Relaxed structures: GaAlInP3

The In and Ga atoms of GaAlInP3 were arranged in different patterns on the sites that they share. All patterns used one cell of 24 atoms with 8 of these sites, and the atoms and the lattice relaxed.

GaAlInP3 (P3m1), P3m1 order with 33% unlike pairs, relaxed in PBEsol:
{"group": "P3m1", "cell": {"a": 3.957, "c": 9.7}, "sites": [["Al", "1b", "1/3", "2/3", 0.6606], ["Ga", "1c", "2/3", "1/3", 0.34], ["In", "1a", 0, 0, 0.9984], ["P", "1a", 0, 0, 0.7362], ["P", "1b", "1/3", "2/3", 0.4166], ["P", "1c", "2/3", "1/3", 0.0982]]}

GaAlInP3 (P1), relaxed in PBEsol:
24
Lattice="7.9122 0.0065 0.0048 -3.9505 6.8552 -0.0043 0.0059 -0.0026 9.6714" pbc="T T T"
Ga 0.006 6.837 0.059
In 3.965 6.832 0.08
P 1.982 3.448 2.362
P 0.004 6.846 2.449
P -1.968 3.443 2.517
P 0.009 -0.001 2.619
Al 0.026 2.325 3.222
Al 3.945 2.302 3.151
Al 1.971 5.691 3.215
Al -1.952 5.703 3.283
P 3.943 2.384 5.501
P 0.018 2.402 5.587
P 1.969 5.603 5.572
P -1.96 5.612 5.654
In 5.922 1.131 6.386
Ga 3.943 4.561 6.379
In 1.997 1.143 6.463
Ga 0.024 4.582 6.456
P 3.873 4.524 8.745
P 0.097 4.626 8.826
P 5.85 1.082 8.904
P 2.071 1.184 8.978
In -1.967 3.448 9.663
Ga 1.989 3.448 9.656

GaAlInP3 (Cm), relaxed in PBEsol:
{"group": "Cm", "cell": {"a": 13.711, "b": 7.916, "c": 9.678, "beta": 90.04}, "sites": [["Al", "2a", 0.165, 0, 0.6595], ["Al", "2a", 0.1653, 0.5, 0.6614], ["Al", "4b", 0.4185, 0.2498, 0.6674], ["Ga", "2a", 0.0016, 0.5, 0.9979], ["Ga", "2a", 0.3333, 0.5, 0.3447], ["Ga", "4b", 0.0824, 0.2525, 0.3361], ["In", "2a", 0.0001, 0, 0.0037], ["In", "2a", 0.3344, 0, 0.3358], ["In", "4b", 0.249, 0.2527, 0.9952], ["P", "2a", 0.0004, 0, 0.7424], ["P", "2a", 0.0013, 0.5, 0.7503], ["P", "2a", 0.1589, 0, 0.4142], ["P", "2a", 0.1655, 0.5, 0.4172], ["P", "2a", 0.3327, 0.5, 0.1017], ["P", "2a", 0.3409, 0, 0.0765], ["P", "4b", 0.0798, 0.2623, 0.0925], ["P", "4b", 0.2497, 0.2504, 0.7326], ["P", "4b", 0.421, 0.2593, 0.4235]]}

GaAlInP3 (P3m1), P3m1 order with 50% unlike pairs, relaxed in PBEsol:
{"group": "P3m1", "cell": {"a": 7.916, "c": 9.673}, "sites": [["Al", "1b", "1/3", "2/3", 0.3462], ["Al", "3d", 0.3397, 0.1699, 0.3326], ["Ga", "1c", "2/3", "1/3", 0.9945], ["Ga", "3d", 0.5014, 0.0029, 0.6637], ["In", "1a", 0, 0, 0.6552], ["In", "3d", 0.1688, 0.3375, 0.0047], ["P", "1a", 0, 0, 0.9144], ["P", "1b", "1/3", "2/3", 0.5918], ["P", "1c", "2/3", "1/3", 0.241], ["P", "3d", 0.1677, 0.3355, 0.2673], ["P", "3d", 0.3508, 0.1754, 0.5766], ["P", "3d", 0.5071, 0.0142, 0.9073]]}
